Monoclinic Rb2Mg8YLuSb8 from first principles

Rb2Mg8YLuSb8 was derived from RbMg4LuSb4 (P2/m; itself made from BaMg2Bi2 by substitution) by replacing 50% of the Lu by Y in an ordered pattern.

The geometry is from PBEsol (VASP, 450 eV cutoff) under symmetry constraints. Single-point runs followed with the hybrid HSE06@PBE (GPAW) and rSCAN (VASP). Values from the machine-learned potential SevenNet-l3i5 follow a separate relaxation.

Computing times, on virtual CPUs of a shared server
Method | k-points | One run
PBEsol (VASP) | 3×3×3 | not given
rSCAN (VASP) | 3×3×3 | not given
HSE06@PBE (GPAW) | 2×2×2 | 8.9 min on 8 CPUs
SevenNet-l3i5 | n/a | under 1 s on 1 CPU
One run is the wall time to compute the 20-atom cell from scratch, at fixed geometry with those k-points, plus any analysis of its bands, orbitals and charges, which differs between methods.

The crystal is monoclinic, C2/m (No. 12), with a = 15.221 Å, b = 9.316 Å, c = 11.073 Å, β = 132.4°. Its sites are Mg 4i (0.3435, 0, 0.3341), 4i (0.1554, 0, 0.6654), 8j (0.3901, 0.251, 0.1680); Rb 4f (1/4, 1/4, 1/2); Sb 8j (0.1876, 0.252, 0.1465), 4i (0.5240, 0, 0.3158), 4i (0.0253, 0, 0.3179); Y 2a (0, 0, 0); Lu 2b (0, 1/2, 0). Y has 6 Sb at 3.17 to 3.27 Å; Lu has 6 Sb at 3.14 to 3.26 Å.

Property | Method and value
Band gap (eV) | PBEsol gives 0.23, HSE06@PBE gives 0.81, rSCAN gives 0.57
Formation energy (eV/atom) | PBEsol gives −0.539, SevenNet-l3i5 gives −0.541
Volume per atom (Å³) | PBEsol gives 28.97, SevenNet-l3i5 gives 30.20
Bulk modulus (GPa) | PBEsol gives 41, SevenNet-l3i5 gives 37
Harmonic-mean electron mass (m_e) | rSCAN gives 0.282
Harmonic-mean hole mass (m_e) | rSCAN gives 0.21
Shear modulus (GPa) | PBEsol gives 26, SevenNet-l3i5 gives 17
Debye temperature from elasticity (K) | PBEsol gives 254, SevenNet-l3i5 gives 212

At 0 K, PBEsol finds no imaginary vibration at the zone centre.